Relaxed structures from a DFT study of interstitial Cr in Ta3N5 (Cmcm)

They can include metastable forms and reference structures, such as a clean host or a free molecule. Learned potentials proposed many of the starting structures, and made any amorphous part.

A periodic cell (CrN50Ta30, charge +5, atomic moments summing to 1 μB), relaxed in r2SCAN:
81
Lattice="0 -10.2616 0 0 0 10.2984 -9.6807 -5.1308 0" pbc="T T T"
Cr -5.821 -10.159 0.343
Ta -9.628 -6.503 0.635
Ta -1.984 -6.502 0.642
Ta -7.867 -11.836 0.668
Ta -3.744 -11.827 0.669
N -7.73 -7.244 0.703
N -3.89 -7.234 0.698
Ta -5.804 -6.518 0.663
N -5.804 -12.1 0.775
N -0.077 -7.081 0.774
N -1.855 -1.958 0.779
N -9.634 -14.915 1.214
N -7.322 -9.819 1.206
N -4.272 -9.827 1.19
N -1.989 -4.654 1.216
N -5.81 -4.623 1.201
N -7.764 -12.722 2.551
Ta -0.059 -8.287 2.61
Ta -7.73 -8.223 2.64
Ta -3.898 -8.233 2.627
N -9.646 -7.584 2.581
N -1.974 -7.601 2.573
N -5.809 -7.461 2.58
Ta -1.888 -3.151 2.611
Ta -5.813 -3.135 2.613
N -3.854 -2.455 2.552
N -7.764 -9.78 3.893
N -3.847 -9.783 3.892
N -0.001 -9.781 3.937
N -1.919 -4.652 3.935
N -5.799 -4.634 3.933
N -5.811 -12.216 4.362
N -7.739 -7.104 4.386
N -3.877 -7.108 4.383
N -0.003 -7.104 4.373
N -1.936 -1.976 4.375
Ta -7.752 -11.641 4.54
Ta -3.868 -11.641 4.54
Ta -5.804 -6.482 4.539
Ta -1.925 -6.498 4.54
Ta -0.013 -1.368 4.538
Ta -7.747 -8.873 5.738
Ta -3.863 -8.874 5.734
Ta -9.668 -14.005 5.768
Ta -5.806 -3.747 5.772
Ta -1.949 -3.745 5.768
N -7.73 -13.379 5.918
N -5.805 -8.282 5.915
N -1.924 -8.281 5.924
N -3.882 -3.121 5.918
N -0.004 -3.149 5.923
N -7.756 -10.718 6.375
N -3.865 -10.719 6.372
N -5.811 -5.6 6.385
N -1.924 -5.599 6.369
N -0.028 -0.465 6.37
N -5.805 -12.981 7.743
N -9.627 -12.9 7.739
Ta -7.696 -12.216 7.709
Ta -3.906 -12.217 7.711
N -7.748 -7.807 7.719
N -3.86 -7.804 7.719
Ta -5.799 -7.105 7.691
Ta -1.847 -7.107 7.687
N -1.984 -2.651 7.734
Ta -0.082 -1.98 7.68
N -9.625 -5.639 9.078
N -5.813 -5.637 9.085
N -1.983 -5.637 9.081
N -7.474 -10.712 9.187
N -4.125 -10.717 9.171
Ta -7.846 -8.776 9.471
Ta -3.779 -8.786 9.474
N -1.881 -8.338 9.514
N -0.056 -3.199 9.507
N -7.736 -13.369 9.605
N -5.806 -8.376 9.58
Ta -5.813 -3.797 9.647
N -3.88 -3.106 9.601
Ta -9.67 -14.073 9.655
Ta -1.958 -3.807 9.659

A periodic cell (CrN50Ta30, charge +6), relaxed in r2SCAN:
81
Lattice="0 -10.2616 0 0 0 10.2984 -9.6807 -5.1308 0" pbc="T T T"
Cr -5.81 -10.136 0.423
Ta -3.723 -11.855 0.617
Ta -7.89 -11.847 0.619
Ta -9.615 -6.51 0.639
Ta -1.995 -6.51 0.645
N -5.806 -12.057 0.686
N -7.713 -7.261 0.702
N -3.904 -7.258 0.695
Ta -5.804 -6.498 0.709
N -0.086 -7.086 0.771
N -1.847 -1.952 0.776
N -9.625 -14.919 1.212
N -7.272 -9.815 1.249
N -4.331 -9.829 1.244
N -1.996 -4.658 1.213
N -5.809 -4.606 1.198
N -7.75 -12.706 2.53
N -3.87 -2.445 2.529
Ta -0.046 -8.284 2.607
N -9.65 -7.585 2.58
N -1.969 -7.599 2.574
N -5.808 -7.438 2.598
Ta -5.814 -3.133 2.625
Ta -1.898 -3.148 2.607
Ta -7.742 -8.202 2.67
Ta -3.881 -8.211 2.664
N -7.771 -9.768 3.898
N -3.838 -9.77 3.898
N -0.001 -9.777 3.936
N -5.805 -4.62 3.932
N -1.918 -4.646 3.933
N -9.677 -12.233 4.367
N -5.811 -12.214 4.368
N -7.744 -7.089 4.392
N -3.871 -7.092 4.389
N -1.943 -1.974 4.367
Ta -7.754 -11.631 4.533
Ta -3.866 -11.632 4.533
Ta -5.806 -6.476 4.52
Ta -1.913 -6.489 4.544
Ta -0.023 -1.359 4.541
Ta -7.746 -8.876 5.747
Ta -3.863 -8.876 5.744
Ta -9.672 -14.003 5.764
Ta -5.807 -3.713 5.767
Ta -1.944 -3.743 5.764
N -7.734 -13.375 5.911
N -5.804 -8.273 5.898
N -1.928 -8.275 5.926
N -3.879 -3.115 5.911
N -0.001 -3.143 5.925
N -7.745 -10.718 6.372
N -3.875 -10.719 6.371
N -5.809 -5.585 6.376
N -1.917 -5.595 6.37
N -0.038 -0.462 6.371
Ta -5.803 -7.064 7.635
N -5.806 -12.981 7.748
N -9.628 -12.906 7.739
Ta -7.71 -12.219 7.699
Ta -3.893 -12.22 7.7
N -7.735 -7.803 7.732
N -3.875 -7.798 7.73
Ta -1.842 -7.103 7.686
N -1.982 -2.654 7.735
Ta -0.086 -1.975 7.678
N -5.814 -5.691 9.113
N -9.616 -5.646 9.081
N -1.982 -5.644 9.083
N -7.585 -10.721 9.183
N -4.026 -10.728 9.173
Ta -7.86 -8.786 9.463
Ta -3.764 -8.794 9.459
N -1.879 -8.337 9.515
N -0.058 -3.196 9.513
N -7.735 -13.39 9.605
N -5.806 -8.539 9.628
Ta -5.816 -3.826 9.62
N -3.882 -3.131 9.599
Ta -9.673 -14.085 9.654
Ta -1.951 -3.819 9.657

A periodic cell (CrN50Ta30, charge +5, atomic moments summing to 0.9 μB), relaxed in r2SCAN:
81
Lattice="0 -10.2616 0 0 0 10.2984 -9.6807 -5.1308 0" pbc="T T T"
Ta -1.959 -6.457 0.541
Ta -3.907 -11.653 0.618
Ta -7.729 -11.603 0.588
Ta -5.875 -6.474 0.594
Ta -0.013 -1.398 0.625
N -5.831 -12.236 0.744
N -7.774 -7.11 0.741
N -1.965 -1.992 0.746
N -3.875 -7.06 0.835
N -0.047 -7.065 0.842
N -9.549 -14.918 1.233
N -7.754 -9.778 1.21
N -4.035 -9.783 1.231
N -1.962 -4.654 1.21
N -5.843 -4.644 1.208
Ta -9.526 -13.35 2.453
Ta -4.074 -8.21 2.451
N -7.695 -12.7 2.564
Ta -7.813 -8.274 2.558
N -5.908 -7.568 2.552
Ta -5.797 -3.143 2.559
Ta -1.963 -3.126 2.564
N -3.886 -2.408 2.576
N -0.039 -2.412 2.571
N -1.962 -7.915 2.724
N -0.359 -9.854 3.93
N -7.801 -9.792 3.927
N -3.568 -9.845 3.928
N -5.798 -4.655 3.925
N -1.948 -4.667 3.898
Cr -1.957 -9.2 4.034
N -5.831 -12.244 4.385
N -3.913 -7.166 4.359
N -0.014 -7.168 4.368
N -7.765 -7.12 4.371
N -1.955 -2.081 4.418
Ta -7.777 -11.639 4.525
Ta -5.818 -6.498 4.53
Ta -1.958 -6.449 4.536
Ta -3.918 -11.788 4.57
Ta -9.668 -6.662 4.592
N -1.958 -8.447 5.744
Ta -7.784 -8.928 5.767
Ta -5.818 -3.792 5.77
Ta -1.964 -3.749 5.791
Ta -9.578 -14.007 5.942
N -7.724 -13.443 5.905
Ta -4.028 -8.875 5.936
N -5.878 -8.305 5.909
N -3.888 -3.145 5.912
N -0.028 -3.148 5.919
N -4.055 -10.756 6.344
N -9.54 -5.63 6.348
N -7.798 -10.765 6.365
N -1.974 -5.665 6.353
N -5.796 -5.633 6.365
N -5.826 -12.944 7.719
Ta -7.71 -12.25 7.741
Ta -3.893 -12.252 7.748
N -3.866 -7.857 7.679
N -0.052 -7.858 7.68
N -7.769 -7.816 7.729
Ta -5.878 -7.118 7.746
N -1.957 -2.713 7.717
Ta -1.959 -7.107 7.751
Ta -0.012 -1.993 7.759
N -7.749 -10.732 9.062
N -3.825 -10.731 9.074
N -5.859 -5.6 9.063
N -1.96 -5.616 9.06
N -0.108 -0.472 9.079
N -7.796 -13.403 9.519
N -5.803 -8.272 9.527
N -1.958 -8.281 9.549
N -3.906 -3.139 9.535
N -0.017 -3.14 9.541
Ta -7.753 -8.873 9.668
Ta -3.891 -8.912 9.689
Ta -0.03 -8.916 9.694
Ta -5.851 -3.741 9.671
Ta -1.965 -3.7 9.685

A periodic cell (CrN50Ta30, charge +5, atomic moments summing to 1 μB), relaxed in r2SCAN:
81
Lattice="0 -10.2616 0 0 0 10.2984 -9.6807 -5.1308 0" pbc="T T T"
Ta -7.732 -11.584 0.619
Ta -5.91 -6.536 0.572
Ta -1.847 -6.541 0.567
Ta -0.023 -1.318 0.623
N -5.817 -12.224 0.743
Ta -3.876 -11.553 0.725
N -1.949 -1.954 0.736
N -9.655 -12.221 0.758
N -7.787 -7.085 0.753
N -3.88 -6.486 0.881
N -3.873 -9.649 1.119
Cr -3.881 -4.521 1.072
N -7.724 -9.744 1.21
N -0.038 -9.741 1.209
N -5.785 -4.627 1.222
N -1.971 -4.63 1.219
N -3.882 -2.876 2.334
N -5.806 -7.545 2.532
N -1.96 -7.539 2.535
Ta -5.941 -13.338 2.6
N -7.798 -12.631 2.577
Ta -7.749 -8.234 2.567
Ta -3.889 -8.239 2.62
Ta -0.024 -8.231 2.569
N -9.649 -7.514 2.567
Ta -1.831 -3.079 2.601
N -9.652 -14.88 3.923
N -3.887 -9.761 3.883
N -7.771 -9.747 3.925
N -5.907 -4.632 3.909
N -1.844 -4.631 3.909
N -5.778 -12.18 4.296
N -1.987 -1.918 4.295
N -7.764 -7.081 4.386
N -3.885 -7.104 4.388
N -0.004 -7.082 4.387
Ta -7.762 -11.586 4.519
Ta -5.851 -6.495 4.506
Ta -1.914 -6.497 4.502
Ta -0.002 -1.322 4.521
Ta -3.881 -11.575 4.592
Ta -3.883 -8.766 5.731
Ta -5.816 -3.771 5.717
Ta -1.942 -3.77 5.718
Ta -9.672 -13.988 5.757
Ta -7.77 -8.856 5.756
N -7.713 -13.38 5.923
N -5.831 -8.258 5.894
N -1.929 -8.256 5.889
N -3.878 -3.12 5.866
N -0.046 -3.122 5.93
N -5.758 -5.589 6.347
N -2.019 -5.589 6.346
N -7.763 -10.71 6.366
N -3.872 -10.7 6.355
N -0.025 -0.45 6.363
Ta -3.875 -12.202 7.584
Ta -7.785 -12.22 7.691
N -7.74 -7.779 7.723
N -3.88 -7.848 7.679
N -0.017 -7.787 7.723
Ta -9.654 -7.089 7.696
Ta -5.829 -7.088 7.693
Ta -1.927 -7.09 7.687
N -5.753 -12.954 7.808
N -2.004 -2.689 7.811
N -6.015 -5.589 9.045
N -1.743 -5.593 9.042
N -3.894 -10.9 9.136
N -7.689 -10.722 9.065
N -0.062 -0.46 9.064
N -7.828 -13.406 9.531
Ta -3.888 -8.999 9.486
N -9.614 -8.275 9.531
N -5.74 -8.221 9.582
N -2.023 -8.225 9.574
Ta -5.997 -3.727 9.552
Ta -1.761 -3.735 9.562
Ta -7.707 -8.883 9.662
Ta -0.065 -8.882 9.66
N -3.879 -3.6 9.896

A periodic cell (CrN50Ta30, charge +4, atomic moments summing to 1.9 μB), relaxed in r2SCAN:
81
Lattice="0 -10.2616 0 0 0 10.2984 -9.6807 -5.1308 0" pbc="T T T"
Ta -3.87 -11.594 0.609
Ta -5.811 -6.459 0.617
N -5.803 -12.196 0.735
Ta -7.75 -11.645 0.677
N -7.788 -7.147 0.689
N -3.885 -7.065 0.735
Ta -1.931 -6.517 0.676
N -1.899 -2.018 0.69
Ta 0 -1.288 0.685
N -0.002 -7.127 0.765
N -7.635 -9.779 1.196
N -3.826 -9.752 1.221
N -2.059 -4.651 1.196
N -5.86 -4.62 1.222
N 0 -9.757 1.255
N -7.748 -12.6 2.56
Ta -7.75 -8.276 2.584
Ta -3.919 -8.222 2.569
Ta -0.013 -8.203 2.573
N -5.84 -7.543 2.559
N -1.945 -7.476 2.56
Ta -5.781 -3.092 2.568
Ta -1.955 -3.145 2.586
N -0.005 -2.458 2.565
N -3.855 -2.409 2.561
N -9.667 -14.897 3.872
N -3.844 -9.75 3.909
N -5.839 -4.619 3.905
N -7.675 -9.772 3.955
N -2.009 -4.642 3.951
N -5.812 -12.198 4.384
N -7.777 -7.125 4.418
N -3.879 -7.064 4.379
N -0.007 -7.118 4.372
N -1.914 -2 4.416
Ta -7.754 -11.632 4.506
Ta -3.868 -11.6 4.519
Ta -5.821 -6.465 4.519
Ta -1.936 -6.499 4.513
Ta 0.001 -1.307 4.461
Ta -0.004 -8.862 5.747
Ta -7.724 -8.851 5.767
Ta -3.89 -8.869 5.75
Ta -5.799 -3.735 5.754
Ta -1.97 -3.718 5.768
N -7.75 -13.366 5.886
N -5.8 -8.28 5.915
N -1.935 -8.243 5.883
N -3.886 -3.146 5.914
N -0.004 -3.312 6.11
N -5.804 -5.586 6.349
N -0.018 -0.478 6.298
N -3.891 -10.716 6.351
N -8.034 -10.707 6.452
N -1.659 -5.579 6.452
N -9.679 -13.097 7.707
N -5.823 -12.939 7.713
Ta -7.743 -12.342 7.694
Ta -3.865 -12.225 7.706
N -3.858 -7.78 7.715
N -7.727 -7.722 7.725
Ta -1.935 -7.213 7.692
Ta -5.8 -7.093 7.709
Ta -9.67 -7.022 7.703
N -1.958 -2.61 7.717
Cr -0.007 -4.938 7.91
N -8.177 -10.703 8.997
N -1.503 -5.576 9.001
N -3.872 -10.719 9.078
N -5.816 -5.59 9.081
N -0.005 -0.49 9.134
N -0.004 -3.389 9.26
N -7.754 -13.336 9.543
N -5.791 -8.305 9.506
N -1.928 -8.21 9.546
N -3.892 -3.166 9.508
Ta -3.87 -8.864 9.671
Ta -7.692 -8.82 9.716
Ta -0.005 -8.849 9.672
Ta -5.818 -3.732 9.663
Ta -1.995 -3.689 9.722

A periodic cell (CrN50Ta30, charge +4, atomic moments summing to 1.8 μB), relaxed in r2SCAN:
81
Lattice="0 -10.2616 0 0 0 10.2984 -9.6807 -5.1308 0" pbc="T T T"
Ta -7.746 -11.624 0.617
Ta -3.885 -11.614 0.618
Ta -5.825 -6.497 0.584
Ta -1.942 -6.499 0.591
Ta -0.021 -1.36 0.616
N -5.812 -12.233 0.765
N -7.767 -7.084 0.775
N -3.886 -7.076 0.777
N -0.005 -7.091 0.771
N -1.96 -1.978 0.77
N -7.767 -9.768 1.216
N -3.864 -9.757 1.222
N -0.007 -9.771 1.218
N -5.841 -4.645 1.233
N -1.931 -4.649 1.247
Ta -9.637 -13.396 2.534
Ta -7.832 -8.268 2.535
Ta -3.888 -8.256 2.549
N -7.712 -12.711 2.579
N -5.841 -7.58 2.574
N -1.93 -7.571 2.583
Ta -5.797 -3.139 2.568
Ta -1.996 -3.14 2.57
N -0.065 -2.468 2.587
N -3.893 -2.356 2.588
N -7.7 -9.751 3.932
N -0.06 -9.759 3.93
N -3.875 -9.745 3.935
N -5.533 -4.651 3.995
N -2.318 -4.654 4.003
N -9.621 -12.187 4.359
N -7.827 -7.052 4.366
N -3.887 -6.984 4.376
Ta -5.934 -6.598 4.37
Ta -1.827 -6.613 4.41
N -5.81 -12.299 4.465
Ta -7.716 -11.587 4.514
Ta -3.881 -11.61 4.504
N -1.966 -2.053 4.465
Ta -0.051 -1.34 4.508
Cr -3.88 -5.107 5.14
Ta -7.718 -8.884 5.79
Ta -3.89 -8.875 5.795
Ta -0.052 -8.897 5.783
N -5.803 -8.175 5.834
N -1.959 -8.186 5.832
N -7.828 -13.431 5.941
N -9.625 -8.304 5.935
Ta -5.94 -3.616 5.893
Ta -1.837 -3.624 5.937
N -3.883 -3.238 5.92
N -5.46 -5.569 6.292
N -2.232 -5.572 6.301
N -7.709 -10.728 6.368
N -3.893 -10.739 6.363
N -0.071 -0.473 6.365
N -5.839 -12.912 7.715
N -3.877 -7.863 7.708
N -7.704 -7.754 7.711
N -0.058 -7.772 7.72
Ta -5.772 -7.079 7.727
Ta -1.974 -7.084 7.729
N -1.928 -2.642 7.726
Ta -7.814 -12.219 7.763
Ta -3.885 -12.227 7.752
Ta -9.615 -7.084 7.764
N -7.764 -10.713 9.079
N -3.905 -10.727 9.076
N -5.837 -5.573 9.053
N -1.928 -5.577 9.064
N -0.002 -0.453 9.083
N -7.765 -13.392 9.528
N -1.958 -8.25 9.533
N -5.81 -8.244 9.529
N -3.883 -3.147 9.522
N -0.002 -3.137 9.524
Ta -7.748 -8.863 9.684
Ta -3.885 -8.87 9.682
Ta -0.024 -8.858 9.68
Ta -5.828 -3.723 9.708
Ta -1.944 -3.726 9.713

A periodic cell (CrN50Ta30, charge +3, atomic moments summing to 2.7 μB), relaxed in r2SCAN:
81
Lattice="0 -10.2616 0 0 0 10.2984 -9.6807 -5.1308 0" pbc="T T T"
Ta -7.727 -11.628 0.61
Ta -3.878 -11.631 0.616
Ta -9.678 -6.48 0.614
Ta -5.804 -6.489 0.627
Ta -1.93 -6.478 0.615
N -9.675 -12.209 0.747
N -7.74 -7.113 0.745
N -3.873 -7.111 0.747
N -1.939 -1.949 0.741
N -5.807 -12.232 0.763
N -9.666 -14.892 1.224
N -7.819 -9.779 1.188
N -3.797 -9.778 1.183
N -5.811 -4.645 1.23
N -1.956 -4.631 1.224
Ta -3.867 -8.274 2.547
Ta -5.816 -3.094 2.545
N -7.743 -12.636 2.558
Ta -7.765 -8.275 2.551
Ta -0.023 -8.233 2.556
N -9.675 -7.554 2.577
N -5.809 -7.599 2.555
N -1.946 -7.556 2.581
Ta -1.924 -3.105 2.56
N -3.873 -2.366 2.558
N -9.63 -14.906 3.911
N -7.832 -9.804 3.922
N -3.775 -9.802 3.922
N -5.788 -4.651 3.872
N -1.969 -4.645 3.91
N -5.807 -12.299 4.375
N -7.709 -7.16 4.426
N -3.909 -7.16 4.432
N 0 -7.09 4.399
Ta -5.804 -6.442 4.437
N -1.933 -1.962 4.4
Ta -7.733 -11.666 4.483
Ta -3.873 -11.661 4.483
Ta -9.674 -6.488 4.522
Ta -1.934 -6.49 4.515
Ta -7.789 -8.865 5.708
Ta -3.819 -8.864 5.712
Ta -9.679 -14.027 5.753
Ta -5.805 -3.758 5.764
Ta -1.931 -3.765 5.758
N -7.738 -13.405 5.899
N -1.92 -8.314 5.924
N -0.006 -3.182 5.929
N -3.868 -3.142 5.907
N -5.805 -8.567 6.171
N -5.82 -5.663 6.293
N -7.433 -10.747 6.394
N -4.182 -10.749 6.39
N -1.939 -5.617 6.352
N -0.01 -0.484 6.356
Cr -5.798 -10.164 7.492
N -5.803 -13.053 7.705
N -9.676 -12.932 7.719
Ta -7.747 -12.354 7.721
N -7.745 -7.777 7.729
N -3.862 -7.772 7.723
Ta -9.661 -7.121 7.729
Ta -5.796 -7.058 7.749
Ta -1.929 -7.122 7.726
N -1.93 -2.69 7.721
Ta -3.853 -2.096 7.724
N -7.423 -10.708 8.983
N -4.189 -10.704 8.979
N -5.8 -5.58 9.089
N -1.921 -5.6 9.076
N -0.001 -0.467 9.076
N -7.741 -13.382 9.541
N -9.678 -8.29 9.528
N -5.806 -8.276 9.507
N -1.932 -8.296 9.527
N -3.869 -3.118 9.537
Ta -0.014 -8.877 9.678
Ta -7.747 -8.847 9.672
Ta -3.871 -8.845 9.666
Ta -5.809 -3.738 9.696
Ta -1.921 -3.746 9.673

A periodic cell (CrN50Ta30, charge +1, atomic moments summing to 2.6 μB), relaxed in r2SCAN:
81
Lattice="0 -10.2616 0 0 0 10.2984 -9.6807 -5.1308 0" pbc="T T T"
Ta -7.691 -11.612 0.639
Ta -3.832 -11.636 0.637
Ta -9.646 -6.505 0.631
Ta -5.771 -6.5 0.631
Ta -1.909 -6.475 0.642
N -9.658 -12.248 0.753
N -5.772 -12.222 0.768
N -7.718 -7.091 0.757
N -3.827 -7.121 0.752
N -1.901 -1.992 0.782
N -7.726 -9.77 1.242
N -3.865 -9.788 1.237
N -5.759 -4.647 1.239
N -9.589 -14.92 1.255
N -1.9 -4.664 1.263
Ta -9.657 -13.372 2.584
N -7.714 -12.681 2.585
Ta -3.844 -8.258 2.583
Ta -7.715 -8.237 2.585
N -5.774 -7.554 2.583
N -1.905 -7.592 2.585
N -9.648 -7.53 2.589
Ta -5.789 -3.116 2.586
Ta -1.912 -3.104 2.59
N -3.842 -2.427 2.59
N -9.598 -14.922 3.914
N -7.726 -9.77 3.93
N -3.865 -9.787 3.937
N -1.901 -4.67 3.908
N -5.752 -4.648 3.934
N -9.658 -12.248 4.417
N -5.775 -12.223 4.402
N -7.717 -7.091 4.413
N -3.829 -7.125 4.417
N -1.902 -1.989 4.394
Ta -7.696 -11.612 4.534
Ta -3.835 -11.639 4.534
Ta -9.646 -6.505 4.538
Ta -5.772 -6.499 4.544
Ta -1.911 -6.479 4.542
Ta -9.596 -13.98 5.694
Ta -7.711 -8.888 5.795
Ta -3.867 -8.898 5.771
Ta -5.763 -3.763 5.777
Ta -1.909 -3.766 5.764
N -7.685 -13.43 5.933
N -9.653 -8.293 5.922
N -5.783 -8.292 5.92
N -3.831 -3.157 5.907
N -1.89 -8.43 6.036
N -3.753 -10.751 6.401
N -7.697 -10.745 6.375
N -5.781 -5.613 6.381
N -1.921 -5.619 6.354
N -0.133 -0.474 6.413
N -5.756 -12.953 7.736
N -9.632 -12.889 7.735
Ta -7.701 -12.272 7.737
Cr -1.487 -9.866 7.729
N -7.714 -7.856 7.735
N -3.866 -7.816 7.738
Ta -5.774 -7.138 7.737
Ta -1.902 -7.123 7.734
N -1.912 -2.794 7.736
Ta -0.001 -2.079 7.732
Ta -3.831 -2.046 7.735
N -3.747 -10.75 9.072
N -7.696 -10.744 9.095
N -5.779 -5.613 9.088
N -1.914 -5.624 9.121
N -0.142 -0.471 9.059
N -1.892 -8.425 9.437
N -7.686 -13.431 9.542
N -9.653 -8.29 9.551
N -5.785 -8.291 9.554
N -3.83 -3.158 9.565
Ta -7.713 -8.886 9.675
Ta -3.866 -8.891 9.697
Ta -5.763 -3.764 9.691
Ta -1.909 -3.769 9.7
Ta -9.597 -13.976 9.775

A periodic cell (CrN50Ta30, atomic moments summing to 1.7 μB), relaxed in r2SCAN:
81
Lattice="0 -10.2616 0 0 0 10.2984 -9.6807 -5.1308 0" pbc="T T T"
Ta -3.938 -11.677 0.521
Ta -7.759 -11.619 0.624
Ta -9.665 -6.479 0.63
Ta -5.804 -6.482 0.646
Ta -1.929 -6.492 0.615
N -5.841 -12.223 0.759
N -7.737 -7.091 0.769
N -3.868 -7.063 0.778
N -0.003 -7.09 0.755
N -1.942 -1.842 0.871
N -9.664 -14.886 1.234
N -7.731 -9.771 1.235
N -5.798 -4.626 1.231
N -1.936 -4.639 1.205
N -3.738 -9.756 1.252
Ta -9.668 -13.351 2.58
N -7.75 -12.686 2.583
Cr -2.709 -10.899 2.592
Ta -7.729 -8.246 2.584
Ta -3.823 -8.169 2.582
N -9.648 -7.581 2.584
N -5.803 -7.532 2.585
N -1.914 -7.492 2.58
Ta -5.794 -3.078 2.582
Ta -1.89 -3.139 2.581
N -3.858 -2.383 2.582
N -7.739 -9.772 3.936
N -3.719 -9.761 3.919
N -0.002 -9.757 3.932
N -5.809 -4.625 3.94
N -1.934 -4.642 3.957
N -1.947 -1.849 4.299
N -5.844 -12.218 4.404
N -7.738 -7.09 4.399
N -3.868 -7.062 4.389
N -0.006 -7.094 4.408
Ta -7.764 -11.621 4.548
Ta -9.666 -6.48 4.535
Ta -5.805 -6.483 4.526
Ta -1.935 -6.49 4.562
Ta -3.946 -11.683 4.661
Ta -7.746 -8.878 5.772
Ta -3.877 -8.902 5.752
Ta -0.004 -8.878 5.783
Ta -5.828 -3.774 5.791
Ta -1.927 -3.768 5.761
N -7.748 -13.414 5.925
N -5.8 -8.291 5.907
N -1.939 -8.264 5.922
N -3.867 -3.161 5.918
N -0.005 -3.133 5.903
N -7.765 -10.73 6.386
N -3.891 -10.719 6.439
N -5.81 -5.614 6.389
N -1.918 -5.584 6.406
N 0 -0.47 6.382
N -5.813 -12.962 7.736
Ta -7.737 -12.268 7.735
Ta -3.849 -12.281 7.736
N -7.745 -7.835 7.735
N -3.873 -7.827 7.735
N -0.001 -7.825 7.732
Ta -5.794 -7.153 7.735
Ta -9.674 -7.132 7.732
Ta -1.938 -7.148 7.734
N -1.929 -2.674 7.731
N -3.906 -10.719 9.034
N -7.765 -10.73 9.081
N -5.818 -5.614 9.079
N -1.916 -5.587 9.059
N -0.007 -0.469 9.081
N -7.749 -13.417 9.543
N -1.94 -8.262 9.545
N -5.801 -8.29 9.564
N -3.862 -3.154 9.554
N -0.007 -3.133 9.564
Ta -7.749 -8.878 9.691
Ta -3.881 -8.899 9.707
Ta -0.007 -8.877 9.682
Ta -5.832 -3.768 9.673
Ta -1.929 -3.774 9.694
